Computed properties of Sn4Zn4Te3Se5 (Cmm2)

This crystal was built from SnZnSe2 (Pmn21; itself made from InS by substitution) by replacing 37.5% of the Se by Te in an ordered pattern.

VASP relaxed the cell in rev-vdW-DF2, with PBE PAW potentials (Zn, Se, Sn_d, Te), a 450 eV cutoff, Gaussian smearing of 0.1 eV.

Computing times, on virtual CPUs of a shared AMD EPYC server
Method | k-points | One run
rev-vdW-DF2 (VASP) | 5×5×3 | 3.1 min on 12 CPUs
One run is the wall time to compute the 16-atom cell from scratch, at fixed geometry with those k-points, plus any analysis of its bands, orbitals and charges, which differs between methods.

A machine-learned potential finds that this structure, once disturbed, distorts and gains at least 6 meV per atom. In a related crystal, the reflectance at 589 nm, refractive index at 589 nm and density of states within 0.4 eV of E_F still moved on a denser k-mesh. Optical values are for the mean permittivity over polarisations, from direct transitions, broadened by 0.1 eV or more, and lack excitons, local fields and phonons. They have a k-mesh of their own (8×8×4), which can leave them a few per cent off. In tests on known crystals, the index and extinction at 193 nm were typically 0.1 off, and at times 0.6. The density of states is a broadened average over interpolated bands, and can be 20% or more from the value at the Fermi level itself. A review of the runs doubts the reflectance at 589 nm and refractive index at 589 nm, as the k-mesh, or the interpolation on it, may be too coarse.

The crystal is orthorhombic (Cmm2). Its primitive cell in extended XYZ format, in Å:
16
Lattice="-4.3056 0 -4.3803 4.3056 0 -4.3803 0 -12.0351 0" pbc="T T T"
Zn -0.02 -6.088 -8.213
Zn 0.02 -6.088 -3.833
Zn 2.153 -6.029 -6.004
Zn -2.153 -6.029 -6.042
Te 0.011 -10.559 -8.213
Te -0.011 -10.559 -3.833
Te -2.153 -4.428 -3.833
Se 0 -7.444 -6.023
Se 0 -7.444 -1.643
Se 2.153 -1.355 -5.97
Se -2.153 -1.355 -6.075
Se 2.153 -4.667 -3.833
Sn 0.119 -1.471 -3.833
Sn -0.119 -1.471 -8.213
Sn 2.153 -10.648 -6.023
Sn -2.153 -10.648 -6.023

Property | rev-vdW-DF2
Formation energy (eV/atom) | −0.356
Volume per atom (Å³) | 28.37
Reflectance at 589 nm (%) | 50.0
Refractive index at 589 nm | 3.23
Extinction coefficient at 193 nm | 1.94
Density of states within 0.4 eV of E_F (states/eV per atom) | 0.14

It has no band gap in rev-vdW-DF2.